Relaxed structures: CsAu

In CsAu, every Au atom was replaced by Cu or Ag. Each began in the structure of CsAu, and the atoms and the lattice relaxed within its symmetry.

CsAu (Pm-3m), relaxed in r2SCAN (VASP):
{"group": "Pm-3m", "cell": {"a": 4.279}, "sites": [["Au", "1b", 0.5, 0.5, 0.5], ["Cs", "1a", 0, 0, 0]]}

CsAu (Pm-3m), relaxed in SCAN (GPAW):
{"group": "Pm-3m", "cell": {"a": 4.259}, "sites": [["Au", "1b", 0.5, 0.5, 0.5], ["Cs", "1a", 0, 0, 0]]}

CsCu (Pm-3m), relaxed in r2SCAN (VASP):
{"group": "Pm-3m", "cell": {"a": 4.304}, "sites": [["Cs", "1a", 0, 0, 0], ["Cu", "1b", 0.5, 0.5, 0.5]]}

CsCu (Pm-3m), relaxed in PBEsol (VASP):
{"group": "Pm-3m", "cell": {"a": 4.157}, "sites": [["Cs", "1a", 0, 0, 0], ["Cu", "1b", 0.5, 0.5, 0.5]]}

CsCu (Pm-3m), relaxed in SCAN (GPAW):
{"group": "Pm-3m", "cell": {"a": 4.271}, "sites": [["Cs", "1a", 0, 0, 0], ["Cu", "1b", 0.5, 0.5, 0.5]]}

CsAg (Pm-3m), relaxed in r2SCAN (VASP):
{"group": "Pm-3m", "cell": {"a": 4.437}, "sites": [["Ag", "1b", 0.5, 0.5, 0.5], ["Cs", "1a", 0, 0, 0]]}

CsAg (Pm-3m), relaxed in PBEsol (VASP):
{"group": "Pm-3m", "cell": {"a": 4.313}, "sites": [["Ag", "1b", 0.5, 0.5, 0.5], ["Cs", "1a", 0, 0, 0]]}

CsAg (Pm-3m), relaxed in SCAN (GPAW):
{"group": "Pm-3m", "cell": {"a": 4.408}, "sites": [["Ag", "1b", 0.5, 0.5, 0.5], ["Cs", "1a", 0, 0, 0]]}

CsCu (Pm-3m), held on the lattice of CsAu, relaxed in r2SCAN (VASP):
{"group": "Pm-3m", "cell": {"a": 4.28}, "sites": [["Cs", "1a", 0, 0, 0], ["Cu", "1b", 0.5, 0.5, 0.5]]}

CsCu (Pm-3m), held on the lattice of CsAu, relaxed in PBEsol (VASP):
{"group": "Pm-3m", "cell": {"a": 4.166}, "sites": [["Cs", "1a", 0, 0, 0], ["Cu", "1b", 0.5, 0.5, 0.5]]}

CsCu (Pm-3m), held on the lattice of CsAu, relaxed in SCAN (GPAW):
{"group": "Pm-3m", "cell": {"a": 4.259}, "sites": [["Cs", "1a", 0, 0, 0], ["Cu", "1b", 0.5, 0.5, 0.5]]}
